Crystal record: RuIr2Co (C2/m)

The starting structure is that of RuIr (R-3m), with half of the Ru replaced by Co in one ordered arrangement.

Quantum ESPRESSO relaxed the cell in PBE, with SPMS 1.0 norm-conserving PBE pseudopotentials, cutoffs of 60 Ry for the orbitals and 240 Ry for the density, and Gaussian smearing of 0.1 eV. A copy was also relaxed with the machine-learned potential MACE-MPA-0.

Computing times, on virtual CPUs of a shared server
Method | k-points | One run
PBE (Quantum ESPRESSO) | 14×14×8 | 4.5 min on 16 CPUs
TPSS (VASP) | 14×14×8 | not given
MACE-MPA-0 | n/a | under 1 s on 1 CPU
One run is the wall time to compute the 4-atom cell from scratch, at fixed geometry with those k-points, plus any analysis of its bands, orbitals and charges, which differs between methods.

The density of states is a broadened average over interpolated bands, and can be 20% or more from the value at the Fermi level itself. Bulk RuIr2Co was computed with parallel spins. At its relaxed geometry under PBE, one antiparallel start ends about 40 meV per magnetic atom higher, and no other order was tried. The k-mesh alone can make changes of about 3% in the density of states, so its trend here is hardly resolved.

Property | Method and value
Formation energy (eV/atom) | PBE gives 0.032, MACE-MPA-0 gives 0.035
Spin moment per atom (μB) | PBE gives 0.35
Volume per atom (Å³) | PBE gives 13.50, MACE-MPA-0 gives 13.61
Bulk modulus (GPa) | MACE-MPA-0 gives 325
Density of states at E_F (states/eV per atom) | PBE gives 1.16

It has no band gap in PBE, and the states at the Fermi level are mainly Co d, Ir d and Ru d.

At 0 K, MACE-MPA-0 finds no imaginary vibration in a supercell of 32 atoms. In PBE it is unstable against its elements.

data_RuIr2Co
_symmetry_space_group_name_H-M 'C2/m'
_symmetry_Int_Tables_number 12
_cell_length_a 8.842
_cell_length_b 2.689
_cell_length_c 4.617
_cell_angle_alpha 90
_cell_angle_beta 100.33
_cell_angle_gamma 90
loop_
_atom_site_label
_atom_site_fract_x
_atom_site_fract_y
_atom_site_fract_z
Co1 0 0.5 0
Ru1 0 0 0.5
Ir1 0.2483 0 0.2461